Relaxed structures: NiAgCu2Al6

Films of NiAgCu2Al6 with (010) faces were cut to different thicknesses. Each has the bulk's composition, and bare surfaces. Indices refer to the conventional cell of the ordered crystal (Cm). The in-plane lattice was held at the bulk's, and all atoms relaxed.

The (010) surface of NiAgCu2Al6 (Cm), 4.1 Å film, relaxed in r2SCAN:
20
Lattice="10.0293 0.0054 0 -0.1673 7.2567 0 0 0 15.0565" pbc="T T F"
Ag 0.6 6.024 6.203
Al 9.855 3.513 6.373
Cu 4.289 1.173 6.539
Al 4.932 3.616 6.471
Cu 5.62 6.109 6.548
Al 1.718 1.222 6.565
Al 6.795 1.195 6.574
Al 3.166 6.088 6.61
Ni 9.265 1.186 6.655
Al 8.085 6.187 6.659
Al 8.264 2.462 8.447
Al 3.154 2.556 8.398
Ni 4.166 4.812 8.401
Cu 0.689 2.478 8.509
Al 1.697 4.821 8.483
Cu 9.22 4.804 8.518
Al 6.649 4.853 8.491
Al -0.167 7.242 8.585
Al 4.757 7.139 8.683
Ag 5.698 2.398 8.854

The (010) surface of NiAgCu2Al6 (Cm), 4.1 Å film, relaxed in PBEsol:
20
Lattice="10.0135 0.0009 0 -0.1703 7.2463 0 0 0 15.0565" pbc="T T F"
Ag 0.59 6.017 6.224
Al 9.817 3.509 6.358
Cu 4.287 1.161 6.541
Al 4.937 3.605 6.456
Al 1.722 1.218 6.556
Al 6.791 1.201 6.563
Al 3.151 6.07 6.595
Cu 5.603 6.108 6.56
Ni 9.259 1.176 6.666
Al 8.066 6.171 6.652
Al 3.144 2.547 8.404
Ni 4.167 4.799 8.39
Al 8.243 2.447 8.461
Cu 0.681 2.485 8.497
Al 1.699 4.823 8.494
Al 6.644 4.842 8.5
Cu 9.208 4.785 8.516
Al -0.155 7.228 8.6
Al 4.725 7.131 8.698
Ag 5.681 2.395 8.832

The (010) surface of NiAgCu2Al6 (Cm), 6.2 Å film, relaxed in r2SCAN:
30
Lattice="10.0293 0.0054 0 -0.1673 7.2567 0 0 0 17.113" pbc="T T F"
Al 6.867 1.191 6.427
Al 9.767 3.473 6.383
Al 4.718 3.721 6.404
Ag 0.619 5.976 6.382
Al 1.741 1.229 6.507
Cu 4.297 1.239 6.534
Cu 5.628 6.098 6.537
Al 8.09 6.157 6.541
Ni 9.304 1.174 6.619
Al 3.186 6.108 6.588
Al 9.922 0.006 8.557
Al 8.308 2.306 8.557
Cu 0.73 2.438 8.557
Al 3.175 2.469 8.557
Ag 5.781 2.501 8.557
Cu 9.193 4.744 8.557
Al 1.746 4.768 8.557
Ni 4.175 4.823 8.557
Al 6.681 4.941 8.557
Al 4.828 7.211 8.557
Ni 9.304 1.174 10.494
Al 3.186 6.108 10.525
Al 1.741 1.229 10.606
Cu 4.297 1.239 10.579
Cu 5.628 6.098 10.576
Al 8.09 6.157 10.572
Al 6.867 1.191 10.686
Al 9.767 3.473 10.73
Al 4.718 3.721 10.709
Ag 0.619 5.976 10.731

The (010) surface of NiAgCu2Al6 (Cm), 6.2 Å film, relaxed in PBEsol:
30
Lattice="10.0135 0.0009 0 -0.1703 7.2463 0 0 0 17.113" pbc="T T F"
Al 6.855 1.199 6.422
Al 9.751 3.471 6.383
Al 4.72 3.71 6.402
Ag 0.608 5.971 6.389
Al 1.741 1.229 6.506
Cu 4.294 1.228 6.535
Cu 5.611 6.089 6.532
Al 8.069 6.145 6.54
Ni 9.293 1.164 6.621
Al 3.167 6.1 6.603
Al 8.285 2.292 8.557
Cu 0.717 2.436 8.557
Al 3.165 2.455 8.557
Ag 5.76 2.497 8.557
Cu 9.181 4.729 8.557
Al 1.736 4.756 8.557
Ni 4.173 4.811 8.557
Al 6.674 4.926 8.557
Al 4.84 7.201 8.557
Al 9.751 7.24 8.557
Ni 9.293 1.164 10.492
Al 3.167 6.1 10.51
Al 1.741 1.229 10.607
Cu 4.294 1.228 10.578
Cu 5.611 6.089 10.581
Al 8.069 6.145 10.573
Al 6.855 1.199 10.691
Al 9.751 3.471 10.73
Al 4.72 3.71 10.711
Ag 0.608 5.971 10.724

The (010) surface of NiAgCu2Al6 (Cm), 8.2 Å film, relaxed in r2SCAN:
40
Lattice="10.0293 0.0054 0 -0.1673 7.2567 0 0 0 19.1695" pbc="T T F"
Al 6.854 1.212 6.416
Al 9.767 3.495 6.353
Al 4.787 3.7 6.384
Ag 0.615 5.995 6.353
Al 1.724 1.231 6.466
Cu 4.302 1.228 6.522
Al 3.206 6.082 6.481
Cu 5.628 6.091 6.519
Al 8.086 6.168 6.46
Ni 9.293 1.202 6.598
Al 9.791 0.051 8.527
Al 3.179 2.449 8.491
Al 8.302 2.365 8.537
Al 1.781 4.78 8.453
Al 6.698 4.931 8.494
Al 4.733 7.17 8.542
Cu 0.729 2.434 8.579
Ag 5.772 2.445 8.627
Ni 4.202 4.81 8.577
Cu 9.2 4.787 8.551
Ag 0.674 6.07 10.542
Cu 4.269 1.156 10.618
Ni 9.3 1.184 10.593
Al 9.832 3.545 10.627
Al 4.692 3.676 10.642
Al 3.204 5.991 10.632
Cu 5.66 6.065 10.59
Al 6.88 1.154 10.717
Al 1.767 1.3 10.675
Al 8.11 6.08 10.678
Ni 4.194 4.827 12.572
Cu 9.233 4.859 12.648
Cu 0.697 2.46 12.651
Al 3.155 2.537 12.709
Al 8.304 2.456 12.689
Al 6.655 4.862 12.704
Al 9.885 0.074 12.786
Ag 5.713 2.369 12.817
Al 1.756 4.838 12.753
Al 4.669 7.121 12.817

The (010) surface of NiAgCu2Al6 (Cm), 8.2 Å film, relaxed in PBEsol:
40
Lattice="10.0135 0.0009 0 -0.1703 7.2463 0 0 0 19.1695" pbc="T T F"
Al 9.75 3.492 6.344
Al 6.842 1.218 6.417
Al 4.782 3.689 6.373
Ag 0.605 5.991 6.369
Al 1.725 1.231 6.465
Cu 4.298 1.218 6.523
Al 3.189 6.069 6.481
Cu 5.611 6.081 6.522
Al 8.066 6.154 6.46
Ni 9.281 1.194 6.602
Al 9.789 0.043 8.532
Al 3.168 2.441 8.494
Al 8.282 2.353 8.543
Al 1.774 4.776 8.46
Cu 9.192 4.772 8.55
Al 6.69 4.919 8.501
Al 4.728 7.161 8.545
Cu 0.719 2.432 8.575
Ag 5.753 2.44 8.619
Ni 4.201 4.798 8.572
Cu 4.27 1.149 10.62
Ni 9.292 1.175 10.598
Al 9.82 3.538 10.625
Al 4.698 3.666 10.637
Al 3.19 5.975 10.626
Ag 0.661 6.063 10.551
Cu 5.641 6.056 10.595
Al 6.866 1.154 10.709
Al 1.768 1.295 10.668
Al 8.09 6.064 10.675
Cu 0.689 2.458 12.648
Ni 4.189 4.817 12.568
Cu 9.219 4.842 12.647
Al 8.281 2.447 12.689
Al 3.145 2.531 12.709
Al 6.647 4.855 12.704
Al 9.874 0.067 12.796
Ag 5.697 2.368 12.8
Al 1.75 4.841 12.752
Al 4.658 7.114 12.826
